Relaxed structures: In3GaAl2Sb6

In In3GaAl2Sb6, one In atom in 6 (site 1 of 2) was replaced by Ge or Sn. All runs used one cell of 24 atoms, in which the atoms and the lattice relaxed.

In3GaAl2Sb6 (P-4m2), relaxed in PBE (VASP):
{"group": "P-4m2", "cell": {"a": 4.546, "c": 19.288}, "sites": [["Al", "2e", 0, 0, 0.1666], ["Ga", "1d", 0, 0, 0.5], ["In", "1b", 0.5, 0.5, 0], ["In", "2f", 0.5, 0.5, 0.3333], ["Sb", "2g", 0, 0.5, 0.089], ["Sb", "2g", 0, 0.5, 0.4222], ["Sb", "2g", 0, 0.5, 0.7558]]}

Ge substituting for In (site 1 of 2) in In3GaAl2Sb6 (P-4m2), 1 in 6, relaxed in PBE (VASP):
{"group": "I-42m", "cell": {"a": 6.426, "c": 38.388}, "sites": [["Al", "8h", 0, 0.5, 0.0823], ["Ga", "4d", 0, 0.5, 0.25], ["Ge", "2a", 0, 0, 0], ["In", "2b", 0, 0, 0.5], ["In", "4e", 0, 0, 0.1656], ["In", "4e", 0, 0, 0.3332], ["Sb", "8i", 0.2441, 0.2441, 0.0429], ["Sb", "8i", 0.2474, 0.2474, 0.379], ["Sb", "8i", 0.2485, 0.2485, 0.2108]]}

Sn substituting for In (site 1 of 2) in In3GaAl2Sb6 (P-4m2), 1 in 6, relaxed in PBE (VASP):
{"group": "I-42m", "cell": {"a": 6.459, "c": 38.688}, "sites": [["Al", "8h", 0, 0.5, 0.0844], ["Ga", "4d", 0, 0.5, 0.25], ["In", "2b", 0, 0, 0.5], ["In", "4e", 0, 0, 0.1674], ["In", "4e", 0, 0, 0.3328], ["Sb", "8i", 0.2465, 0.2465, 0.5454], ["Sb", "8i", 0.2498, 0.2498, 0.7113], ["Sb", "8i", 0.2498, 0.2498, 0.8775], ["Sn", "2a", 0, 0, 0]]}
